Relaxed structures: YInO3

In YInO3, one In atom in 6 was replaced by Nb or Ru. All runs used one cell of 30 atoms, in which the atoms and the lattice relaxed.

Nb substituting for In in YInO3 (P63cm), 1 in 6, relaxed in HSE06:
30
Lattice="6.3383 0 0.0822 -3.1692 5.3675 -0.0411 0.1606 0 12.2355" pbc="T T T"
Y 3.117 1.822 0.423
Y -0.053 3.545 0.382
O 2.117 3.728 1.139
O 5.286 1.64 1.18
O 1.974 0 1.289
O -0.311 3.51 2.921
O 2.858 1.857 2.962
Nb 2.335 0 3.27
In 5.09 1.478 3.318
In 1.921 3.89 3.277
O 0.535 0 3.716
O 2.581 0 5.245
O -0.983 1.913 5.312
O 2.186 3.454 5.353
Y 0.153 0 6.054
Y 3.354 1.818 6.516
Y 0.185 3.55 6.475
O -2.013 3.742 7.224
O 4.549 0 7.331
O 1.156 1.626 7.265
O 0.123 3.559 9.027
O 3.292 1.808 9.069
In -1.969 3.587 9.329
In 4.349 0 9.412
In 1.2 1.78 9.37
O 6.443 0 9.818
O -1.89 3.462 11.415
O 4.163 0 11.475
O 1.279 1.905 11.456
Y 6.414 0 12.238

Nb substituting for In in YInO3 (P63cm), 1 in 6, relaxed in PBEsol:
30
Lattice="6.323 0 0.0894 -3.1615 5.3586 -0.0447 0.1744 0 12.215" pbc="T T T"
Y 3.103 1.818 0.438
Y -0.059 3.541 0.394
O 2.107 3.729 1.136
O 5.269 1.629 1.18
O 1.938 0 1.278
O 2.856 1.858 2.932
O -0.306 3.501 2.887
Nb 2.328 0 3.264
In 5.082 1.477 3.324
In 1.921 3.881 3.279
O 0.522 0 3.728
O 2.589 0 5.243
O -0.965 1.921 5.31
O 2.197 3.438 5.355
Y 0.17 0 6.043
Y 3.36 1.814 6.52
Y 0.198 3.545 6.475
O 1.164 1.618 7.249
O -1.998 3.74 7.204
O 4.561 0 7.315
O 3.298 1.804 9.019
O 0.136 3.555 8.975
In -1.951 3.58 9.316
In 4.35 0 9.405
In 1.21 1.778 9.361
O 6.439 0 9.837
O 1.291 1.914 11.45
O 4.153 0 11.474
O 4.453 3.445 11.494
Y 6.414 0 12.226

Nb substituting for In in YInO3 (P63cm), 1 in 6, relaxed in r2SCAN:
30
Lattice="6.342 0 0.083 -3.171 5.3767 -0.0415 0.1619 0 12.2718" pbc="T T T"
Y 3.117 1.826 0.427
Y -0.054 3.551 0.386
O 2.118 3.741 1.145
O 5.289 1.636 1.187
O 1.958 0 1.286
O -0.309 3.51 2.918
O 2.862 1.866 2.96
Nb 2.336 0 3.278
In 5.098 1.485 3.331
In 1.927 3.892 3.289
O 0.52 0 3.729
O 2.576 0 5.266
O -0.981 1.924 5.328
O 2.19 3.453 5.37
Y 0.16 0 6.069
Y 3.357 1.82 6.543
Y 0.186 3.557 6.501
O -2.015 3.752 7.249
O 1.156 1.625 7.291
O 4.56 0 7.353
O 0.126 3.566 9.043
O 3.297 1.811 9.084
In 4.354 0 9.441
In 1.203 1.783 9.4
In -1.968 3.593 9.358
O 6.449 0 9.858
O -1.887 3.46 11.448
O 4.159 0 11.511
O 1.284 1.917 11.49
Y 6.424 0 12.274

Ru substituting for In in YInO3 (P63cm), 1 in 6, spin-polarized, relaxed in HSE06:
30
Lattice="6.2757 0 0.0025 -3.1379 5.432 -0.0012 0.0048 0 12.1686" pbc="T T T"
Y 3.135 1.807 0.403
Y -0.003 3.625 0.401
O -0.958 1.661 1.144
O 2.18 3.771 1.146
O 1.917 0 1.214
O 3.139 1.789 2.877
O 0.001 3.643 2.876
Ru 2.048 0 3.23
In -1.045 1.824 3.223
In 2.093 3.607 3.224
O 0.02 0 3.612
O 2.27 0 5.219
O -1.125 1.962 5.286
O 2.013 3.47 5.287
Y 0.007 0 6.011
Y 3.143 1.813 6.436
Y 0.005 3.619 6.435
O 4.342 0 7.212
O 0.973 1.66 7.217
O -2.165 3.772 7.216
O 3.145 1.814 8.976
O 0.007 3.618 8.975
In 4.182 0 9.314
In 1.054 1.81 9.315
In -2.084 3.622 9.314
O 6.273 0 9.693
O 4.001 0 11.388
O 1.145 1.953 11.388
O -1.992 3.479 11.387
Y 0.006 0 12.123

Ru substituting for In in YInO3 (P63cm), 1 in 6, spin-polarized, relaxed in PBEsol:
30
Lattice="6.2657 0 0.0094 -3.1328 5.417 -0.0047 0.0183 0 12.1462" pbc="T T T"
Y 3.125 1.8 0.415
Y -0.008 3.617 0.41
O -0.957 1.656 1.139
O 2.176 3.761 1.144
O 1.89 0 1.213
O 0 3.66 2.849
O 3.133 1.757 2.853
Ru 2.029 0 3.227
In -1.04 1.83 3.221
In 2.093 3.587 3.226
O 0.032 0 3.62
O 2.289 0 5.208
O -1.111 1.961 5.285
O 2.022 3.456 5.29
Y 0.022 0 5.994
Y 3.152 1.808 6.437
Y 0.019 3.609 6.432
O 4.356 0 7.191
O 0.982 1.649 7.195
O -2.151 3.768 7.19
O 3.15 1.808 8.928
O 0.018 3.609 8.923
In 4.187 0 9.304
In 1.063 1.806 9.302
In -2.07 3.611 9.297
O 6.272 0 9.71
O 3.997 0 11.388
O 1.157 1.956 11.381
O -1.976 3.461 11.377
Y 6.281 0 12.109

Ru substituting for In in YInO3 (P63cm), 1 in 6, spin-polarized, relaxed in r2SCAN:
30
Lattice="6.2882 0 0.0003 -3.1441 5.4357 -0.0001 0.0005 0 12.1996" pbc="T T T"
Y 3.143 1.807 0.407
Y -0.001 3.629 0.407
O -0.953 1.658 1.149
O 2.191 3.777 1.149
O 1.914 0 1.212
O 3.155 1.784 2.87
O 0.01 3.652 2.87
Ru 2.031 0 3.243
In -1.043 1.834 3.231
In 2.102 3.602 3.231
O 0.014 0 3.632
O 2.268 0 5.238
O -1.133 1.968 5.3
O 2.011 3.467 5.3
Y 0.002 0 6.027
Y 3.145 1.814 6.458
Y 0.001 3.621 6.457
O 4.352 0 7.229
O 0.969 1.658 7.237
O -2.175 3.778 7.237
O 3.146 1.815 8.986
O 0.002 3.621 8.985
In 4.187 0 9.337
In 1.052 1.812 9.34
In -2.092 3.624 9.34
O 6.281 0 9.722
O 4.001 0 11.416
O 1.148 1.961 11.416
O -1.996 3.475 11.416
Y 0.004 0 12.149
